Au2AgIn (P3m1)

The starting structure is that of Ag (P6_3/mmc), with 1/2 of the Ag replaced by Au and 1/4 of the Ag replaced by In in one ordered arrangement.

We optimised the atoms and lattice with plane-wave PBEsol in VASP, keeping the symmetry. For comparison we relaxed it with the machine-learned potential SevenNet-l3i5.

Computing times, on virtual CPUs of a shared server
Method | k-points | One run
PBEsol (VASP) | 14×14×4 | 80 s on 1 CPU
MS2 (VASP) | 14×14×4 | 4.3 min on 2 CPUs
SevenNet-l3i5 | n/a | under 1 s on 1 CPU
One run is the wall time to compute the 4-atom cell from scratch, at fixed geometry with those k-points, plus any analysis of its bands, orbitals and charges, which differs between methods.

The plasma energy is the unscreened one, from the bands' slopes on the Fermi surface, which was sampled on a fine grid of its own, and not on the k-mesh. It is not the plasmon's energy, which is shifted by transitions between bands. Among metals that have been measured, Drude fits to optical data mostly come within 10% of such values for simple and noble metals. They are up to about 40% lower for transition metals and their compounds, and lower still for strongly correlated ones. The mean over directions is a root mean square. Spin-orbit coupling can matter with Au: in tests on metals with 5d elements, it lowered the plasma energy by 5% typically and 17% at most. The product ρλ of resistivity and mean free path follows from the Fermi surface alone, which was sampled on a fine grid of its own, and not on the k-mesh. It assumes one mean free path λ for all electrons, and gives neither ρ nor λ by itself. The smaller it is, the less resistivity a thin film's or wire's surfaces add. As a guide to real films it is rough: among metals that have been measured, fits to resistivity against thickness match it for some, and are larger for most, at times tenfold. The mean over directions is a harmonic one. Spin-orbit coupling can matter with Au: in tests on W and Pt, it raised ρλ by 10 to 25%.

The crystal is trigonal (P3m1). Its primitive cell in POSCAR format:
Au2AgIn
1.0
3.0073 0 0
-1.5036 2.6044 0
0 0 9.2724
Ag In Au
1 1 2
Direct
0 0 0.995
0.3333 0.6667 0.2507
0 0 0.503
0.6667 0.3333 0.7513

At 0 K, SevenNet-l3i5 finds no imaginary vibration in a supercell of 64 atoms.

Formation energy (eV/atom): PBEsol gives 0.003, SevenNet-l3i5 gives 0.012
Volume per atom (Å³): PBEsol gives 18.16, SevenNet-l3i5 gives 19.50
Drude plasma energy (mean over directions), in eV: PBEsol gives 6.88
Resistivity times mean free path, ρλ (mean over directions), in 10⁻¹⁶ Ω m²: PBEsol gives 11.9

It has no band gap in PBEsol.